Relaxed structures: PbPdO2

In PbPdO2, every Pb atom was replaced by Ca, Sr or Ba. Each began in the structure of PbPdO2, and the atoms and the lattice relaxed within its symmetry.

PbPdO2 (Imma), relaxed in PBEsol (Quantum ESPRESSO):
{"group": "Imma", "cell": {"a": 5.446, "b": 9.47, "c": 4.627}, "sites": [["O", "8g", 0.25, 0.1011, 0.25], ["Pb", "4e", 0, 0.25, 0.9693], ["Pd", "4b", 0, 0, 0.5]]}

CaPdO2 (P4/mmm), unstable to distortion according to a learned potential, relaxed in PBEsol (Quantum ESPRESSO):
{"group": "P4/mmm", "cell": {"a": 4.0, "c": 3.128}, "sites": [["Ca", "1b", 0, 0, 0.5], ["O", "2f", 0, 0.5, 0], ["Pd", "1c", 0.5, 0.5, 0]]}

SrPdO2 (P4/mmm), relaxed in PBEsol (Quantum ESPRESSO):
{"group": "P4/mmm", "cell": {"a": 4.045, "c": 3.388}, "sites": [["O", "2f", 0, 0.5, 0], ["Pd", "1c", 0.5, 0.5, 0], ["Sr", "1b", 0, 0, 0.5]]}

CaPdO2 (Imma), held on the lattice of PbPdO2, relaxed in PBEsol (Quantum ESPRESSO):
{"group": "Imma", "cell": {"a": 5.446, "b": 9.47, "c": 4.627}, "sites": [["Ca", "4e", 0, 0.25, 0.0248], ["O", "8g", 0.25, 0.0984, 0.25], ["Pd", "4b", 0, 0, 0.5]]}
